Relaxed structures: Cd2HgZnS4

In Cd2HgZnS4, every Zn atom was replaced by Be, Mg or Mn. Each began in the structure of Cd2HgZnS4, and the atoms and the lattice relaxed within its symmetry.

Cd2HgZnS4 (R3m), relaxed in PBEsol (our DFT code):
{"group": "R3m", "cell": {"a": 4.037, "c": 39.836}, "sites": [["Cd", "3a", 0, 0, 0.2534], ["Cd", "3a", 0, 0, 0.5006], ["Hg", "3a", 0, 0, 0.7479], ["S", "3a", 0, 0, 0.0574], ["S", "3a", 0, 0, 0.3166], ["S", "3a", 0, 0, 0.5636], ["S", "3a", 0, 0, 0.8111], ["Zn", "3a", 0, 0, 0.9994]]}

Cd2HgBeS4 (R3m), unstable to distortion according to a learned potential, relaxed in PBEsol (our DFT code):
{"group": "R3m", "cell": {"a": 3.941, "c": 39.434}, "sites": [["Be", "3a", 0, 0, 0.0008], ["Cd", "3a", 0, 0, 0.2567], ["Cd", "3a", 0, 0, 0.5011], ["Hg", "3a", 0, 0, 0.7459], ["S", "3a", 0, 0, 0.0527], ["S", "3a", 0, 0, 0.3201], ["S", "3a", 0, 0, 0.564], ["S", "3a", 0, 0, 0.8088]]}

Cd2HgBeS4 (R3m), unstable to distortion according to a learned potential, relaxed in r2SCAN (VASP):
{"group": "R3m", "cell": {"a": 3.977, "c": 39.892}, "sites": [["Be", "3a", 0, 0, 0.9988], ["Cd", "3a", 0, 0, 0.4989], ["Cd", "3a", 0, 0, 0.7433], ["Hg", "3a", 0, 0, 0.254], ["S", "3a", 0, 0, 0.1913], ["S", "3a", 0, 0, 0.4361], ["S", "3a", 0, 0, 0.6801], ["S", "3a", 0, 0, 0.9475]]}

Cd2HgMgS4 (R3m), relaxed in r2SCAN (VASP):
{"group": "R3m", "cell": {"a": 4.134, "c": 40.39}, "sites": [["Cd", "3a", 0, 0, 0.4998], ["Cd", "3a", 0, 0, 0.7482], ["Hg", "3a", 0, 0, 0.2512], ["Mg", "3a", 0, 0, 0.0009], ["S", "3a", 0, 0, 0.1878], ["S", "3a", 0, 0, 0.4367], ["S", "3a", 0, 0, 0.685], ["S", "3a", 0, 0, 0.9404]]}

Cd2HgMnS4 (R3m), spin-polarized, not the ground state, relaxed in r2SCAN (VASP):
{"group": "R3m", "cell": {"a": 4.128, "c": 40.298}, "sites": [["Cd", "3a", 0, 0, 0.2522], ["Cd", "3a", 0, 0, 0.5003], ["Hg", "3a", 0, 0, 0.7486], ["Mn", "3a", 0, 0, 0.999], ["S", "3a", 0, 0, 0.0588], ["S", "3a", 0, 0, 0.3155], ["S", "3a", 0, 0, 0.5635], ["S", "3a", 0, 0, 0.812]]}
